Relaxed structures: ZrTa5Al2C4

In ZrTa5Al2C4, one Ta atom in 20 (site 3 of 3) was replaced by Nb, Hf or W. All runs used one cell of 48 atoms, in which the atoms and the lattice relaxed.

ZrTa5Al2C4 (P-3m1), relaxed in HISS:
{"group": "P-3m1", "cell": {"a": 3.107, "c": 19.15}, "sites": [["Al", "2c", 0, 0, 0.2525], ["C", "2d", "1/3", "2/3", 0.5674], ["C", "2d", "1/3", "2/3", 0.9246], ["Ta", "1b", 0, 0, 0.5], ["Ta", "2d", "1/3", "2/3", 0.1375], ["Ta", "2d", "1/3", "2/3", 0.3676], ["Zr", "1a", 0, 0, 0]]}

Nb substituting for Ta (site 3 of 3) in ZrTa5Al2C4 (P-3m1), 1 in 20, relaxed in r2SCAN:
{"group": "P-3m1", "cell": {"a": 6.252, "c": 19.229}, "sites": [["Al", "2c", 0, 0, 0.2526], ["Al", "6i", 0.0006, 0.5003, 0.2525], ["C", "2d", "1/3", "2/3", 0.076], ["C", "2d", "1/3", "2/3", 0.4324], ["C", "6i", 0.1667, 0.3334, 0.924], ["C", "6i", 0.1675, 0.3351, 0.5681], ["Nb", "1b", 0, 0, 0.5], ["Ta", "2d", "1/3", "2/3", 0.6328], ["Ta", "2d", "1/3", "2/3", 0.8622], ["Ta", "3f", 0, 0.5, 0.5], ["Ta", "6i", 0.1665, 0.333, 0.3675], ["Ta", "6i", 0.1667, 0.3333, 0.1377], ["Zr", "1a", 0, 0, 0], ["Zr", "3e", 0, 0.5, 0]]}

Nb substituting for Ta (site 3 of 3) in ZrTa5Al2C4 (P-3m1), 1 in 20, relaxed in PBEsol:
{"group": "P-3m1", "cell": {"a": 6.225, "c": 19.126}, "sites": [["Al", "2c", 0, 0, 0.2525], ["Al", "6i", 0.0005, 0.5003, 0.2525], ["C", "2d", "1/3", "2/3", 0.0757], ["C", "2d", "1/3", "2/3", 0.4321], ["C", "6i", 0.1667, 0.3334, 0.9243], ["C", "6i", 0.1674, 0.3347, 0.5682], ["Nb", "1b", 0, 0, 0.5], ["Ta", "2d", "1/3", "2/3", 0.6324], ["Ta", "2d", "1/3", "2/3", 0.8627], ["Ta", "3f", 0, 0.5, 0.5], ["Ta", "6i", 0.1665, 0.333, 0.368], ["Ta", "6i", 0.1667, 0.3333, 0.1372], ["Zr", "1a", 0, 0, 0], ["Zr", "3e", 0, 0.5, 0]]}

Nb substituting for Ta (site 3 of 3) in ZrTa5Al2C4 (P-3m1), 1 in 20, relaxed in HISS:
{"group": "P-3m1", "cell": {"a": 6.214, "c": 19.153}, "sites": [["Al", "2c", 0, 0, 0.2525], ["Al", "6i", 0.0004, 0.5002, 0.2524], ["C", "2d", "1/3", "2/3", 0.0754], ["C", "2d", "1/3", "2/3", 0.4327], ["C", "6i", 0.1667, 0.3334, 0.9246], ["C", "6i", 0.1673, 0.3345, 0.5677], ["Nb", "1b", 0, 0, 0.5], ["Ta", "2d", "1/3", "2/3", 0.6325], ["Ta", "2d", "1/3", "2/3", 0.8625], ["Ta", "3f", 0, 0.5, 0.5], ["Ta", "6i", 0.1665, 0.333, 0.3677], ["Ta", "6i", 0.1667, 0.3333, 0.1374], ["Zr", "1a", 0, 0, 0], ["Zr", "3e", 0, 0.5, 0]]}

Nb substituting for Ta (site 3 of 3) in ZrTa5Al2C4 (P-3m1), 1 in 20, relaxed in HSE06:
{"group": "P-3m1", "cell": {"a": 6.233, "c": 19.2}, "sites": [["Al", "2c", 0, 0, 0.2524], ["Al", "6i", 0.0005, 0.5002, 0.2523], ["C", "2d", "1/3", "2/3", 0.0755], ["C", "2d", "1/3", "2/3", 0.4325], ["C", "6i", 0.1667, 0.3334, 0.9245], ["C", "6i", 0.1672, 0.3345, 0.5678], ["Nb", "1b", 0, 0, 0.5], ["Ta", "2d", "1/3", "2/3", 0.6326], ["Ta", "2d", "1/3", "2/3", 0.8626], ["Ta", "3f", 0, 0.5, 0.5], ["Ta", "6i", 0.1665, 0.333, 0.3676], ["Ta", "6i", 0.1667, 0.3333, 0.1373], ["Zr", "1a", 0, 0, 0], ["Zr", "3e", 0, 0.5, 0]]}

Hf substituting for Ta (site 3 of 3) in ZrTa5Al2C4 (P-3m1), 1 in 20, relaxed in r2SCAN:
{"group": "P-3m1", "cell": {"a": 6.269, "c": 19.202}, "sites": [["Al", "2c", 0, 0, 0.2525], ["Al", "6i", 0.0015, 0.5007, 0.2524], ["C", "2d", "1/3", "2/3", 0.0761], ["C", "2d", "1/3", "2/3", 0.4318], ["C", "6i", 0.1667, 0.3335, 0.9239], ["C", "6i", 0.1688, 0.3377, 0.5693], ["Hf", "1b", 0, 0, 0.5], ["Ta", "2d", "1/3", "2/3", 0.6337], ["Ta", "2d", "1/3", "2/3", 0.8623], ["Ta", "3f", 0, 0.5, 0.5], ["Ta", "6i", 0.1666, 0.3333, 0.1375], ["Ta", "6i", 0.167, 0.3339, 0.3674], ["Zr", "1a", 0, 0, 0], ["Zr", "3e", 0, 0.5, 0]]}

Hf substituting for Ta (site 3 of 3) in ZrTa5Al2C4 (P-3m1), 1 in 20, relaxed in PBEsol:
{"group": "P-3m1", "cell": {"a": 6.238, "c": 19.119}, "sites": [["Al", "2c", 0, 0, 0.2523], ["Al", "6i", 0.0012, 0.5006, 0.2522], ["C", "2d", "1/3", "2/3", 0.0757], ["C", "2d", "1/3", "2/3", 0.4316], ["C", "6i", 0.1667, 0.3335, 0.9243], ["C", "6i", 0.1688, 0.3375, 0.5694], ["Hf", "1b", 0, 0, 0.5], ["Ta", "2d", "1/3", "2/3", 0.6335], ["Ta", "2d", "1/3", "2/3", 0.8628], ["Ta", "3f", 0, 0.5, 0.5], ["Ta", "6i", 0.1666, 0.3333, 0.137], ["Ta", "6i", 0.1669, 0.3339, 0.3676], ["Zr", "1a", 0, 0, 0], ["Zr", "3e", 0, 0.5, 0]]}

Hf substituting for Ta (site 3 of 3) in ZrTa5Al2C4 (P-3m1), 1 in 20, relaxed in HISS:
{"group": "P-3m1", "cell": {"a": 6.228, "c": 19.152}, "sites": [["Al", "2c", 0, 0, 0.2522], ["Al", "6i", 0.0013, 0.5007, 0.2522], ["C", "2d", "1/3", "2/3", 0.0754], ["C", "2d", "1/3", "2/3", 0.4322], ["C", "6i", 0.1667, 0.3335, 0.9246], ["C", "6i", 0.1691, 0.3382, 0.5688], ["Hf", "1b", 0, 0, 0.5], ["Ta", "2d", "1/3", "2/3", 0.634], ["Ta", "2d", "1/3", "2/3", 0.8627], ["Ta", "3f", 0, 0.5, 0.5], ["Ta", "6i", 0.1666, 0.3333, 0.1371], ["Ta", "6i", 0.1669, 0.3339, 0.3671], ["Zr", "1a", 0, 0, 0], ["Zr", "3e", 0, 0.5, 0]]}

Hf substituting for Ta (site 3 of 3) in ZrTa5Al2C4 (P-3m1), 1 in 20, relaxed in HSE06:
{"group": "P-3m1", "cell": {"a": 6.254, "c": 19.166}, "sites": [["Al", "2c", 0, 0, 0.2524], ["Al", "6i", 0.0015, 0.5007, 0.2523], ["C", "2d", "1/3", "2/3", 0.0756], ["C", "2d", "1/3", "2/3", 0.4319], ["C", "6i", 0.1667, 0.3335, 0.9244], ["C", "6i", 0.169, 0.338, 0.5692], ["Hf", "1b", 0, 0, 0.5], ["Ta", "2d", "1/3", "2/3", 0.6338], ["Ta", "2d", "1/3", "2/3", 0.8627], ["Ta", "3f", 0, 0.5, 0.5], ["Ta", "6i", 0.1666, 0.3333, 0.137], ["Ta", "6i", 0.167, 0.3339, 0.3674], ["Zr", "1a", 0, 0, 0], ["Zr", "3e", 0, 0.5, 0]]}

W substituting for Ta (site 3 of 3) in ZrTa5Al2C4 (P-3m1), 1 in 20, relaxed in r2SCAN:
{"group": "P-3m1", "cell": {"a": 6.24, "c": 19.235}, "sites": [["Al", "2c", 0, 0, 0.2527], ["Al", "6i", 0.0001, 0.5, 0.7473], ["C", "2d", "1/3", "2/3", 0.076], ["C", "2d", "1/3", "2/3", 0.4328], ["C", "6i", 0.1655, 0.3309, 0.5669], ["C", "6i", 0.1667, 0.3333, 0.924], ["Ta", "2d", "1/3", "2/3", 0.6316], ["Ta", "2d", "1/3", "2/3", 0.862], ["Ta", "3f", 0, 0.5, 0.5], ["Ta", "6i", 0.1664, 0.3327, 0.368], ["Ta", "6i", 0.1666, 0.3333, 0.1381], ["W", "1b", 0, 0, 0.5], ["Zr", "1a", 0, 0, 0], ["Zr", "3e", 0, 0.5, 0]]}

W substituting for Ta (site 3 of 3) in ZrTa5Al2C4 (P-3m1), 1 in 20, relaxed in PBEsol:
{"group": "P-3m1", "cell": {"a": 6.209, "c": 19.156}, "sites": [["Al", "2c", 0, 0, 0.2525], ["Al", "6i", 0.0001, 0.5001, 0.7475], ["C", "2d", "1/3", "2/3", 0.0757], ["C", "2d", "1/3", "2/3", 0.4326], ["C", "6i", 0.1653, 0.3307, 0.5671], ["C", "6i", "1/6", 0.3333, 0.9243], ["Ta", "2d", "1/3", "2/3", 0.6314], ["Ta", "2d", "1/3", "2/3", 0.8626], ["Ta", "3f", 0, 0.5, 0.5], ["Ta", "6i", 0.1664, 0.3328, 0.3682], ["Ta", "6i", 0.1666, 0.3333, 0.1375], ["W", "1b", 0, 0, 0.5], ["Zr", "1a", 0, 0, 0], ["Zr", "3e", 0, 0.5, 0]]}

W substituting for Ta (site 3 of 3) in ZrTa5Al2C4 (P-3m1), 1 in 20, relaxed in HISS:
{"group": "P-3m1", "cell": {"a": 6.204, "c": 19.148}, "sites": [["Al", "2c", 0, 0, 0.2527], ["Al", "6i", 0.0002, 0.5001, 0.7474], ["C", "2d", "1/3", "2/3", 0.0754], ["C", "2d", "1/3", "2/3", 0.4331], ["C", "6i", 0.1654, 0.3308, 0.5666], ["C", "6i", 0.1667, 0.3333, 0.9246], ["Ta", "2d", "1/3", "2/3", 0.6312], ["Ta", "2d", "1/3", "2/3", 0.8622], ["Ta", "3f", 0, 0.5, 0.5], ["Ta", "6i", 0.1663, 0.3326, 0.3683], ["Ta", "6i", 0.1666, 0.3333, 0.1378], ["W", "1b", 0, 0, 0.5], ["Zr", "1a", 0, 0, 0], ["Zr", "3e", 0, 0.5, 0]]}

W substituting for Ta (site 3 of 3) in ZrTa5Al2C4 (P-3m1), 1 in 20, relaxed in HSE06:
{"group": "P-3m1", "cell": {"a": 6.223, "c": 19.196}, "sites": [["Al", "2c", 0, 0, 0.2526], ["Al", "6i", 0.0001, 0.5001, 0.7475], ["C", "2d", "1/3", "2/3", 0.0754], ["C", "2d", "1/3", "2/3", 0.4329], ["C", "6i", 0.1654, 0.3307, 0.5668], ["C", "6i", 0.1667, 0.3333, 0.9246], ["Ta", "2d", "1/3", "2/3", 0.6313], ["Ta", "2d", "1/3", "2/3", 0.8623], ["Ta", "3f", 0, 0.5, 0.5], ["Ta", "6i", 0.1663, 0.3327, 0.3682], ["Ta", "6i", 0.1666, 0.3333, 0.1377], ["W", "1b", 0, 0, 0.5], ["Zr", "1a", 0, 0, 0], ["Zr", "3e", 0, 0.5, 0]]}
